Hexagonal Zr6GaAl from first principles

The starting structure is a calculated one from the Alexandria database (agm005806190).

Method
r2SCAN: meta-GGA DFT (our DFT code), gave the structure
HSE06: hybrid DFT (our DFT code), at the r2SCAN geometry
PBEsol: plane-wave DFT (our DFT code), relaxed for itself

Computing times, on virtual CPUs of a shared AMD EPYC server
Method | k-points | One run
r2SCAN (our DFT code) | 7×7×7 | 50 s on 1 CPU
PBEsol (our DFT code) | 7×7×7 | 32 s on 1 CPU
LAK (VASP) | 7×7×7 | not given
HSE06 (our DFT code) | 6×6×6 | 54 s on 4 CPUs
One run is the wall time to compute the 8-atom cell from scratch, at fixed geometry with those k-points, plus any analysis of its bands, orbitals and charges, which differs between methods.

The resistivity is only the part that phonons cause in a perfect, ordered crystal, by the Boltzmann equation with harmonic phonons and no thermal expansion. In tests, half of 74 compounds measured 1.1 to 2 times r2SCAN's value, or 1.2 to 2.1 times PBEsol's, in part from their defects. A quarter measured more, carbides often several times as much, and a few about a third less than was computed. The mean over directions is the inverse of the mean conductivity, and is near a polycrystal's value. HSE06 tends to make a metal's bands too wide and its moments too large, so a GGA is often nearer to measurement. The density of states is a broadened average over interpolated bands, and can be 20% or more from the value at the Fermi level itself.

Properties
Property | r2SCAN | HSE06 | PBEsol
Formation energy (eV/atom) | −0.324 | n/a | −0.323
Volume per atom (Å³) | 20.87 | n/a | 20.15
Resistivity from phonons at 300 K (mean over directions), in μΩ cm | 62.6 | n/a | 63.0
Bulk modulus (GPa) | n/a | n/a | 107
Density of states at E_F (states/eV per atom) | 0.80 | 0.64 | 0.84
Shear modulus (GPa) | n/a | n/a | 45

It has no band gap in r2SCAN, and the states at the Fermi level are mainly Zr d. It has none in HSE06 either.

Stability
At 0 K, r2SCAN finds no imaginary vibration in a supercell of 64 atoms.

Structure
The crystal is hexagonal (P-6m2). Its primitive cell in extended XYZ format, in Å:
8
Lattice="6.1756 0 0 -3.0878 5.3483 0 0 0 5.054" pbc="T T T"
Al 0 3.566 2.527
Ga 0 0 0
Zr 1.496 2.702 0
Zr -1.496 2.702 0
Zr 0 5.293 0
Zr 4.684 0.861 2.527
Zr 1.492 0.861 2.527
Zr 3.088 3.626 2.527